Relaxed structures: TiSiC2

In TiSiC2, every Ti atom was replaced by Zr or Hf. Each began in the structure of TiSiC2, and the atoms and the lattice relaxed within its symmetry.

HfSiC2 (P3m1), relaxed in PBEsol (VASP):
{"group": "P3m1", "cell": {"a": 3.291, "c": 11.05}, "sites": [["C", "1a", 0, 0, 0.2507], ["C", "1b", "1/3", "2/3", 0.7524], ["C", "1c", "2/3", "1/3", 0.0278], ["C", "1c", "2/3", "1/3", 0.475], ["Hf", "1b", "1/3", "2/3", 0.9483], ["Hf", "1c", "2/3", "1/3", 0.6753], ["Si", "1a", 0, 0, 0.4243], ["Si", "1c", "2/3", "1/3", 0.1981]]}

ZrSiC2 (P3m1), held on the lattice of TiSiC2, relaxed in PBEsol (VASP):
{"group": "P3m1", "cell": {"a": 3.178, "c": 10.575}, "sites": [["C", "1a", 0, 0, 0.2506], ["C", "1b", "1/3", "2/3", 0.7522], ["C", "1c", "2/3", "1/3", 0.0326], ["C", "1c", "2/3", "1/3", 0.4689], ["Si", "1a", 0, 0, 0.4243], ["Si", "1c", "2/3", "1/3", 0.2031], ["Zr", "1b", "1/3", "2/3", 0.9493], ["Zr", "1c", "2/3", "1/3", 0.6711]]}
